Relaxed structures: ZnCO3

Hydrostatic pressure was applied to ZnCO3. The atoms and the lattice relaxed at each pressure.

ZnCO3 (R-3c), relaxed in LDA (CP2K):
{"group": "R-3c", "cell": {"a": 4.622, "c": 14.639}, "sites": [["C", "6a", 0, 0, 0.25], ["O", "18e", 0, 0.2781, 0.25], ["Zn", "6b", 0, 0, 0]]}

ZnCO3 (R-3c), at 1.5 GPa, relaxed in r2SCAN (our DFT code):
{"group": "R-3c", "cell": {"a": 4.639, "c": 14.864}, "sites": [["C", "6a", 0, 0, 0.25], ["O", "18e", 0, 0.2768, 0.75], ["Zn", "6b", 0, 0, 0]]}

ZnCO3 (R-3c), at 1.5 GPa, relaxed in PBEsol (our DFT code):
{"group": "R-3c", "cell": {"a": 4.644, "c": 14.786}, "sites": [["C", "6a", 0, 0, 0.25], ["O", "18e", 0, 0.2774, 0.75], ["Zn", "6b", 0, 0, 0]]}

ZnCO3 (R-3c), at 1.5 GPa, relaxed in LDA (CP2K):
{"group": "R-3c", "cell": {"a": 4.613, "c": 14.549}, "sites": [["C", "6a", 0, 0, 0.25], ["O", "18e", 0, 0.2785, 0.75], ["Zn", "6b", 0, 0, 0]]}

ZnCO3 (R-3c), at 3 GPa, relaxed in r2SCAN (our DFT code):
{"group": "R-3c", "cell": {"a": 4.629, "c": 14.773}, "sites": [["C", "6a", 0, 0, 0.25], ["O", "18e", 0, 0.2772, 0.25], ["Zn", "6b", 0, 0, 0]]}

ZnCO3 (R-3c), at 3 GPa, relaxed in PBEsol (our DFT code):
{"group": "R-3c", "cell": {"a": 4.634, "c": 14.689}, "sites": [["C", "6a", 0, 0, 0.25], ["O", "18e", 0, 0.2778, 0.75], ["Zn", "6b", 0, 0, 0]]}

ZnCO3 (R-3c), at 3 GPa, relaxed in LDA (CP2K):
{"group": "R-3c", "cell": {"a": 4.604, "c": 14.464}, "sites": [["C", "6a", 0, 0, 0.25], ["O", "18e", 0, 0.2788, 0.75], ["Zn", "6b", 0, 0, 0]]}

ZnCO3 (R-3c), at 4.5 GPa, relaxed in r2SCAN (our DFT code):
{"group": "R-3c", "cell": {"a": 4.619, "c": 14.686}, "sites": [["C", "6a", 0, 0, 0.25], ["O", "18e", 0, 0.2775, 0.25], ["Zn", "6b", 0, 0, 0]]}

ZnCO3 (R-3c), at 4.5 GPa, relaxed in PBEsol (our DFT code):
{"group": "R-3c", "cell": {"a": 4.624, "c": 14.597}, "sites": [["C", "6a", 0, 0, 0.25], ["O", "18e", 0, 0.2781, 0.25], ["Zn", "6b", 0, 0, 0]]}

ZnCO3 (R-3c), at 4.5 GPa, relaxed in LDA (CP2K):
{"group": "R-3c", "cell": {"a": 4.595, "c": 14.382}, "sites": [["C", "6a", 0, 0, 0.25], ["O", "18e", 0, 0.2791, 0.25], ["Zn", "6b", 0, 0, 0]]}

ZnCO3 (R-3c), at 6 GPa, relaxed in r2SCAN (our DFT code):
{"group": "R-3c", "cell": {"a": 4.61, "c": 14.603}, "sites": [["C", "6a", 0, 0, 0.25], ["O", "18e", 0, 0.2779, 0.25], ["Zn", "6b", 0, 0, 0]]}

ZnCO3 (R-3c), at 6 GPa, relaxed in PBEsol (our DFT code):
{"group": "R-3c", "cell": {"a": 4.615, "c": 14.509}, "sites": [["C", "6a", 0, 0, 0.25], ["O", "18e", 0, 0.2784, 0.75], ["Zn", "6b", 0, 0, 0]]}

ZnCO3 (R-3c), at 6 GPa, relaxed in LDA (CP2K):
{"group": "R-3c", "cell": {"a": 4.587, "c": 14.303}, "sites": [["C", "6a", 0, 0, 0.25], ["O", "18e", 0, 0.2793, 0.25], ["Zn", "6b", 0, 0, 0]]}
